Relaxed structures: In4NP3

In In4NP3, every In atom was replaced by Al or Ga. Each began in the structure of In4NP3, and the atoms and the lattice relaxed within its symmetry.

In4NP3 (R3m), relaxed in r2SCAN-L (VASP):
{"group": "R3m", "cell": {"a": 4.032, "c": 39.66}, "sites": [["In", "3a", 0, 0, 0.0021], ["In", "3a", 0, 0, 0.2473], ["In", "3a", 0, 0, 0.4924], ["In", "3a", 0, 0, 0.757], ["N", "3a", 0, 0, 0.4374], ["P", "3a", 0, 0, 0.1832], ["P", "3a", 0, 0, 0.6925], ["P", "3a", 0, 0, 0.9379]]}

In4NP3 (R3m), relaxed in r2SCAN+D3(BJ)-ATM (our DFT code):
{"group": "R3m", "cell": {"a": 4.007, "c": 39.441}, "sites": [["In", "3a", 0, 0, 0.0022], ["In", "3a", 0, 0, 0.2473], ["In", "3a", 0, 0, 0.4923], ["In", "3a", 0, 0, 0.7571], ["N", "3a", 0, 0, 0.4374], ["P", "3a", 0, 0, 0.1832], ["P", "3a", 0, 0, 0.6926], ["P", "3a", 0, 0, 0.938]]}

In4NP3 (R3m), relaxed in optB88-vdW (CP2K):
{"group": "R3m", "cell": {"a": 4.074, "c": 40.114}, "sites": [["In", "3a", 0, 0, 0.0022], ["In", "3a", 0, 0, 0.2472], ["In", "3a", 0, 0, 0.4924], ["In", "3a", 0, 0, 0.7572], ["N", "3a", 0, 0, 0.4375], ["P", "3a", 0, 0, 0.1832], ["P", "3a", 0, 0, 0.6925], ["P", "3a", 0, 0, 0.9379]]}

Al4NP3 (R3m), relaxed in r2SCAN+D3(BJ)-ATM (our DFT code):
{"group": "R3m", "cell": {"a": 3.674, "c": 36.304}, "sites": [["Al", "3a", 0, 0, 0.0026], ["Al", "3a", 0, 0, 0.2468], ["Al", "3a", 0, 0, 0.4903], ["Al", "3a", 0, 0, 0.7581], ["N", "3a", 0, 0, 0.4384], ["P", "3a", 0, 0, 0.1821], ["P", "3a", 0, 0, 0.6937], ["P", "3a", 0, 0, 0.9379]]}

Al4NP3 (R3m), relaxed in HSE06 (our DFT code):
{"group": "R3m", "cell": {"a": 3.681, "c": 36.387}, "sites": [["Al", "3a", 0, 0, 0.2418], ["Al", "3a", 0, 0, 0.5098], ["Al", "3a", 0, 0, 0.7532], ["Al", "3a", 0, 0, 0.9973], ["N", "3a", 0, 0, 0.5615], ["P", "3a", 0, 0, 0.0621], ["P", "3a", 0, 0, 0.3063], ["P", "3a", 0, 0, 0.818]]}

Al4NP3 (R3m), relaxed in optB88-vdW (CP2K):
{"group": "R3m", "cell": {"a": 3.708, "c": 36.496}, "sites": [["Al", "3a", 0, 0, 0.2421], ["Al", "3a", 0, 0, 0.5093], ["Al", "3a", 0, 0, 0.753], ["Al", "3a", 0, 0, 0.9974], ["N", "3a", 0, 0, 0.5614], ["P", "3a", 0, 0, 0.0622], ["P", "3a", 0, 0, 0.3067], ["P", "3a", 0, 0, 0.8178]]}

Ga4NP3 (R3m), relaxed in HSE06 (our DFT code):
{"group": "R3m", "cell": {"a": 3.71, "c": 36.362}, "sites": [["Ga", "3a", 0, 0, 0.0023], ["Ga", "3a", 0, 0, 0.2473], ["Ga", "3a", 0, 0, 0.492], ["Ga", "3a", 0, 0, 0.7572], ["N", "3a", 0, 0, 0.4383], ["P", "3a", 0, 0, 0.1828], ["P", "3a", 0, 0, 0.6925], ["P", "3a", 0, 0, 0.9377]]}
